Crystal record: Cs2H2Cl3F (Fmm2)

This crystal was modelled from CsHF2 (I4/mcm) by replacing 75% of the F by Cl in an ordered pattern.

Our DFT code relaxed the cell in PBEsol, with our DFT code's soft PAW datasets, plane waves to 420 eV, Gaussian smearing of 0.02 eV.

Computing times, on virtual CPUs of a shared Intel Xeon (Granite Rapids) server
Method | k-points | One run
PBEsol (our DFT code) | 5×5×5 | 60 s on 1 CPU
One run is the wall time to compute the 8-atom cell from scratch, at fixed geometry with those k-points, plus any analysis of its bands, orbitals and charges, which differs between methods.

The crystal is orthorhombic (Fmm2). Its primitive cell in JSON:
{"lattice_angstrom": [[-3.5885, 3.5885, 4.3305], [3.5885, -3.5885, 4.3305], [3.505, 3.505, -4.3305]], "species": ["H", "H", "Cl", "Cl", "Cl", "F", "Cs", "Cs"], "fractional": [[0.5047, 0.9953, 0.5], [0.9628, 0.5372, 0.5], [0.3506, 0.8359, 0.1865], [0.6641, 0.1494, 0.8135], [0.1412, 0.3588, 0.5], [0.8633, 0.6367, 0.5], [0.7567, 0.7433, 0.0], [0.2567, 0.2433, 0.0]]}

Cs has 6 Cl at 3.46 to 3.49 Å.

Property | PBEsol
Band gap (eV) | 4.93
Formation energy (eV/atom) | −1.613
Volume per atom (Å³) | 27.23
Harmonic-mean electron mass (m_e) | 0.448
Mean electronic permittivity | 2.45

In PBEsol the gap is direct; the valence edge is mainly Cl p; the conduction edge is mainly Cs s. Local-orbital LDA in the program SIESTA disagrees on the volume per atom, giving 23.77 Å³.

At 0 K, PBEsol finds a vibration that is very soft or unstable, though local-orbital LDA in the program SIESTA finds no imaginary vibration at the zone centre.